Computed properties of Ru2CuAl (I-4m2)

This crystal was derived from Ag2CuAl (I-4m2; itself made from Cu by substitution) by replacing Ag by Ru.

How was it computed?
PBEsol: plane-wave DFT, gave the structure
SevenNet-l3i5: machine-learned potential, relaxed for itself

Computing times, on virtual CPUs of a shared Intel Xeon (Granite Rapids) server
Method | k-points | One run
PBEsol | 13×13×13 | 80 s on 1 CPU
r2SCAN | 13×13×13 | 1.7 min on 1 CPU
SevenNet-l3i5 | n/a | under 1 s on 1 CPU
One run is the wall time to compute the 4-atom cell from scratch, at fixed geometry with those k-points, plus any analysis of its bands, orbitals and charges, which differs between methods.

The plasma energy is the unscreened one, from the bands' slopes on the Fermi surface, which was sampled on a fine grid of its own, and not on the k-mesh. It is not the plasmon's energy, which is shifted by transitions between bands. Among metals that have been measured, Drude fits to optical data mostly come within 10% of such values for simple and noble metals. They are up to about 40% lower for transition metals and their compounds, and lower still for strongly correlated ones. The mean over directions is a root mean square. The resistivity is only the part that phonons cause in a perfect, ordered crystal, by the Boltzmann equation with harmonic phonons and no thermal expansion. In tests, half of 39 compounds measured 1.2 to 2 times PBEsol's, in part from their defects. A third measured more, carbides often several times as much, and a few somewhat less. With a mean free path under about 3 nm a real metal's resistivity begins to saturate. That is left out, and may be why PBEsol puts titanium's and vanadium's about 25% high. The mean over directions is the inverse of the mean conductivity, and is near a polycrystal's value.

What does the calculation predict?
Formation energy (eV/atom): PBEsol gives −0.082, SevenNet-l3i5 gives −0.139
Volume per atom (Å³): PBEsol gives 13.00, SevenNet-l3i5 gives 13.59
Resistivity from phonons at 300 K (mean over directions), in μΩ cm: PBEsol gives 62.9
Drude plasma energy (mean over directions), in eV: PBEsol gives 4.16

It has no band gap in PBEsol, and the states at the Fermi level are mainly Ru d.

What is known of its stability?
At 0 K, PBEsol finds no imaginary vibration in a supercell of 108 atoms.

Where are the atoms?
The crystal is tetragonal (I-4m2). Its primitive cell in fractional coordinates:
a, b, c = 4.511, 4.511, 4.511 Å; α, β, γ = 130.41°, 130.41°, 72.75°
Al 0.75 0.25 0.5
Cu 0.5 0.5 0
Ru 0 0 0
Ru 0.25 0.75 0.5